YMn2Cd (R3m)

YMn2Cd was modelled from YCo2Zn (R3m) by replacing Co by Mn, then replacing Zn by Cd.

How was it computed?
PBEsol: plane-wave DFT (our DFT code), gave the structure
MACE-MPA-0: machine-learned potential, relaxed for itself
AM05: plane-wave DFT (VASP), at the PBEsol geometry

Computing times, on virtual CPUs of a shared AMD EPYC server
Method | k-points | One run
PBEsol (our DFT code) | 12×12×12 | 1.9 min on 1 CPU
AM05 (VASP) | 12×12×12 | not given
MACE-MPA-0 | n/a | under 1 s on 1 CPU
PBEsol+DMFT (w2dynamics) | 12×12×12 | not given
One run is the wall time to compute the 4-atom cell from scratch, at fixed geometry with those k-points, plus any analysis of its bands, orbitals and charges, which differs between methods. DMFT's k-points and times are for primitive cells, which can have fewer atoms, and one run covers its bands and all the iterations of its loop.

The formation energy's elemental references include antiferromagnetic fcc Mn. The Fermi velocity is from interpolated bands, which at times puts it 10 to 20% too low. The density of states is a broadened average over interpolated bands, and can be 20% or more from the value at the Fermi level itself. Bulk YMn2Cd was computed with parallel spins. At its relaxed geometry under PBEsol, one antiparallel start ends within 15 meV per magnetic atom, so the true order is left open. A review of the runs doubts the density of states, mean Fermi velocity and formation energy from AM05 (VASP) and PBEsol (SIESTA), as a missing or small moment may come from starting with too little spin, or none.

Where are the atoms?
The crystal is trigonal (R3m). Its primitive cell in POSCAR format:
YMn2Cd
1.0
4.0114 0 0
-2.0057 -3.474 0
0 2.316 -5.3699
Mn Cd Y
2 1 1
Direct
0.2055 0.411 0.6165
0.5452 0.0903 0.6355
0.7887 0.5774 0.3661
0.9946 0.9892 0.9839

What is known of its stability?
At 0 K, PBEsol finds no imaginary vibration at the zone centre. In PBEsol it is unstable against its elements.

What does the calculation predict?
Property | Method and value
Formation energy (eV/atom) | MACE-MPA-0 gives 0.082
Volume per atom (Å³) | MACE-MPA-0 gives 20.06
Bulk modulus (GPa) | MACE-MPA-0 gives 71
Density of states at E_F (states/eV per atom) | AM05 gives 0.99
Mean Fermi velocity (10⁵ m/s) | AM05 gives 2.2

Local-orbital PBEsol in the program SIESTA disagrees on the formation energy, giving 0.223 eV/atom. BEEF-vdW in the program VASP has no result, as its relaxation didn't settle in 14 steps. r2SCAN in our DFT code has no result, as its relaxation didn't settle in 14 steps. Dynamical mean-field theory (PBEsol+DMFT in w2dynamics; U = 6 eV and J = 0.76 eV on Mn d) describes the paramagnet at 600 K. Such results depend on U and J. The paramagnet is a metal whose quasiparticles are damped, so its mass enhancement is rough. It has a mass enhancement of 2.0 and unscreened d moments of up to 1.3 μB.